Orthorhombic Sc3InZn2N2 from first principles

This crystal was derived from Sc2ZnN (Cmcm) by replacing 25% of the Sc by In in an ordered pattern.

The geometry is from r2SCAN (VASP, 520 eV cutoff) under symmetry constraints. Values from PBEsol (VASP) and the machine-learned potential PET-MAD-S 1.6 follow a separate relaxation.

Computing times, on virtual CPUs of a shared Intel Xeon server
Method | k-points | One run
r2SCAN (VASP) | 12×9×12 | 4.5 min on 16 CPUs
PBEsol (VASP) | 12×9×12 | 3.1 min on 4 CPUs
PET-MAD-S 1.6 | n/a | under 1 s on 1 CPU
One run is the wall time to compute the 8-atom cell from scratch, at fixed geometry with those k-points, plus any analysis of its bands, orbitals and charges, which differs between methods.

A machine-learned potential finds that this structure, once disturbed, distorts and gains at least 18 meV per atom. The density of states is a broadened average over interpolated bands, and can be 20% or more from the value at the Fermi level itself.

The crystal is orthorhombic, Amm2 (No. 38), with a = 4.395 Å, b = 3.312 Å, c = 17.305 Å. Its sites are N 2a (0, 0, 0.2829), 2b (1/2, 0, 0.7020); In 2a (0, 0, 0.9021); Sc 2b (1/2, 0, 0.1089), 2a (0, 0, 0.7086), 2b (1/2, 0, 0.2893); Zn 2a (0, 0, 0.5441), 2b (1/2, 0, 0.4621).

At 0 K, PET-MAD-S 1.6 finds it unstable, with imaginary vibration at the zone centre (down to 27i cm⁻¹).

Property | Method and value
Formation energy (eV/atom) | r2SCAN gives −0.966, PBEsol gives −0.925, PET-MAD-S 1.6 gives −0.995
Volume per atom (Å³) | r2SCAN gives 15.74, PBEsol gives 15.29, PET-MAD-S 1.6 gives 15.96
Density of states within 0.4 eV of E_F (states/eV per atom) | r2SCAN gives 0.45, PBEsol gives 0.47

It has no band gap in r2SCAN, and the states at the Fermi level are mainly Sc d.